Relaxed structures: Pb5S3Se2

Films of Pb5S3Se2 with (010) faces were cut to different thicknesses. Each has the bulk's composition, and bare surfaces. The in-plane lattice was held at the bulk's, and all atoms relaxed.

Pb5S3Se2 (Immm), relaxed in r2SCAN (VASP):
{"group": "Immm", "cell": {"a": 4.279, "b": 6.065, "c": 21.414}, "sites": [["Pb", "2c", 0, 0, 0.5], ["Pb", "4i", 0, 0, 0.0971], ["Pb", "4i", 0, 0, 0.3043], ["S", "2b", 0, 0.5, 0.5], ["S", "4j", 0, 0.5, 0.0978], ["Se", "4j", 0, 0.5, 0.3]]}

Pb5S3Se2 (Immm), relaxed in PBE (GPAW):
{"group": "Immm", "cell": {"a": 4.297, "b": 6.093, "c": 21.512}, "sites": [["Pb", "2c", 0, 0, 0.5], ["Pb", "4i", 0, 0, 0.097], ["Pb", "4i", 0, 0, 0.3044], ["S", "2b", 0, 0.5, 0.5], ["S", "4j", 0, 0.5, 0.0978], ["Se", "4j", 0, 0.5, 0.3]]}

The (010) surface of Pb5S3Se2 (Immm), 6.1 Å film, relaxed in r2SCAN (VASP):
20
Lattice="21.4158 0 0 0 4.2788 0 0 0 16.0506" pbc="T T F"
Pb 8.623 2.139 6.503
Pb 12.793 2.139 6.503
Se 6.398 0 6.599
Se 15.018 0 6.599
S 10.708 0 6.686
Pb 0 2.139 6.702
Pb 4.177 2.139 6.662
Pb 17.239 2.139 6.662
S 2.091 0 6.885
S 19.325 0 6.885
S 8.617 2.139 9.166
S 12.799 2.139 9.166
Pb 10.708 0 9.349
Pb 6.531 0 9.388
Pb 14.884 0 9.388
S 0 2.139 9.364
Pb 2.085 0 9.548
Pb 19.331 0 9.548
Se 4.31 2.139 9.451
Se 17.106 2.139 9.451

The (010) surface of Pb5S3Se2 (Immm), 6.1 Å film, relaxed in PBE (GPAW):
20
Lattice="21.512 0 0 0 4.297 0 0 0 16.0506" pbc="T T F"
Se 6.423 0 6.539
Se 15.089 0 6.539
Pb 8.661 2.148 6.524
Pb 12.851 2.148 6.524
S 10.756 0 6.639
Pb 0 2.148 6.72
Pb 4.198 2.148 6.69
Pb 17.314 2.148 6.69
S 2.101 0 6.836
S 19.411 0 6.836
S 8.655 2.148 9.214
S 12.857 2.148 9.214
Pb 10.756 0 9.331
Pb 6.558 0 9.36
Pb 14.954 0 9.36
S 0 2.148 9.411
Pb 2.095 0 9.527
Pb 19.416 0 9.527
Se 4.333 2.148 9.512
Se 17.179 2.148 9.512

The (010) surface of Pb5S3Se2 (Immm), 9.2 Å film, relaxed in r2SCAN (VASP):
30
Lattice="21.4158 0 0 0 4.2788 0 0 0 19.1013" pbc="T T F"
Se 6.407 0 6.535
Se 15.009 0 6.535
Pb 4.188 2.139 6.591
Pb 17.228 2.139 6.591
S 2.095 0 6.656
S 10.708 0 6.654
S 19.321 0 6.656
Pb 0 2.139 6.68
Pb 8.625 2.139 6.68
Pb 12.791 2.139 6.68
Pb 2.088 0 9.551
Pb 6.48 0 9.551
Pb 10.708 0 9.551
Pb 14.936 0 9.551
Pb 19.328 0 9.551
S 0 2.139 9.551
Se 4.286 2.139 9.551
S 8.599 2.139 9.551
S 12.817 2.139 9.551
Se 17.13 2.139 9.551
S 2.095 0 12.445
S 10.708 0 12.447
S 19.321 0 12.445
Pb 0 2.139 12.421
Pb 8.625 2.139 12.422
Pb 12.791 2.139 12.422
Pb 4.188 2.139 12.51
Pb 17.228 2.139 12.51
Se 6.407 0 12.566
Se 15.009 0 12.566

The (010) surface of Pb5S3Se2 (Immm), 9.2 Å film, relaxed in PBE (GPAW):
30
Lattice="21.512 0 0 0 4.297 0 0 0 19.1013" pbc="T T F"
Se 6.438 0 6.508
Se 15.074 0 6.508
S 2.105 0 6.632
S 10.756 0 6.63
S 19.407 0 6.632
Pb 4.207 2.148 6.578
Pb 17.305 2.148 6.578
Pb 0 2.148 6.67
Pb 8.666 2.148 6.671
Pb 12.846 2.148 6.671
Pb 2.099 0 9.551
Pb 6.513 0 9.551
Pb 10.756 0 9.551
Pb 14.999 0 9.551
Pb 19.413 0 9.551
S 0 2.148 9.551
Se 4.309 2.148 9.551
S 8.64 2.148 9.551
S 12.872 2.148 9.551
Se 17.203 2.148 9.551
Pb 0 2.148 12.431
Pb 8.666 2.148 12.43
Pb 12.846 2.148 12.43
S 2.105 0 12.469
S 10.756 0 12.472
S 19.407 0 12.469
Pb 4.207 2.148 12.523
Pb 17.305 2.148 12.523
Se 6.438 0 12.593
Se 15.074 0 12.593

The (010) surface of Pb5S3Se2 (Immm), 12.2 Å film, relaxed in r2SCAN (VASP):
40
Lattice="21.4158 0 0 0 4.2788 0 0 0 22.1519" pbc="T T F"
Se 6.397 0 6.492
Se 15.019 0 6.492
Pb 8.621 2.139 6.523
Pb 12.794 2.139 6.523
S 10.708 0 6.646
Pb 0 2.139 6.646
Pb 4.193 2.139 6.588
Pb 17.223 2.139 6.588
S 2.095 0 6.766
S 19.321 0 6.766
S 8.608 2.139 9.238
S 12.808 2.139 9.238
Pb 6.515 0 9.363
Pb 10.708 0 9.363
Pb 14.901 0 9.363
S 0 2.139 9.358
Se 4.304 2.139 9.43
Se 17.111 2.139 9.43
Pb 2.083 0 9.483
Pb 19.333 0 9.483
Se 6.404 0 12.722
Se 15.012 0 12.722
Pb 8.625 2.139 12.669
Pb 12.79 2.139 12.669
S 10.708 0 12.794
Pb 0 2.139 12.789
Pb 4.193 2.139 12.789
Pb 17.223 2.139 12.789
S 2.1 0 12.914
S 19.316 0 12.914
S 8.613 2.139 15.386
S 12.803 2.139 15.386
Pb 10.708 0 15.506
S 0 2.139 15.506
Pb 2.086 0 15.629
Pb 6.515 0 15.563
Pb 14.901 0 15.563
Pb 19.329 0 15.629
Se 4.311 2.139 15.66
Se 17.105 2.139 15.66

The (010) surface of Pb5S3Se2 (Immm), 12.2 Å film, relaxed in PBE (GPAW):
40
Lattice="21.512 0 0 0 4.297 0 0 0 22.1519" pbc="T T F"
Se 6.427 0 6.442
Se 15.085 0 6.442
Pb 8.661 2.148 6.539
Pb 12.851 2.148 6.539
S 10.756 0 6.604
Pb 0 2.148 6.644
Pb 4.213 2.148 6.584
Pb 17.299 2.148 6.584
S 2.104 0 6.705
S 19.408 0 6.705
Pb 6.54 0 9.346
Pb 14.972 0 9.346
S 8.645 2.148 9.281
S 12.867 2.148 9.281
Pb 10.756 0 9.354
S 0 2.148 9.387
Pb 2.092 0 9.452
Pb 19.42 0 9.452
Se 4.321 2.148 9.453
Se 17.191 2.148 9.453
Se 6.435 0 12.699
Se 15.077 0 12.699
Pb 8.664 2.148 12.7
Pb 12.848 2.148 12.7
S 10.756 0 12.765
Pb 0 2.148 12.798
Pb 4.216 2.148 12.806
Pb 17.296 2.148 12.806
S 2.111 0 12.871
S 19.401 0 12.871
S 8.652 2.148 15.447
S 12.86 2.148 15.447
Pb 10.756 0 15.508
S 0 2.148 15.548
Pb 2.095 0 15.613
Pb 6.543 0 15.568
Pb 14.969 0 15.568
Pb 19.417 0 15.613
Se 4.329 2.148 15.71
Se 17.183 2.148 15.71
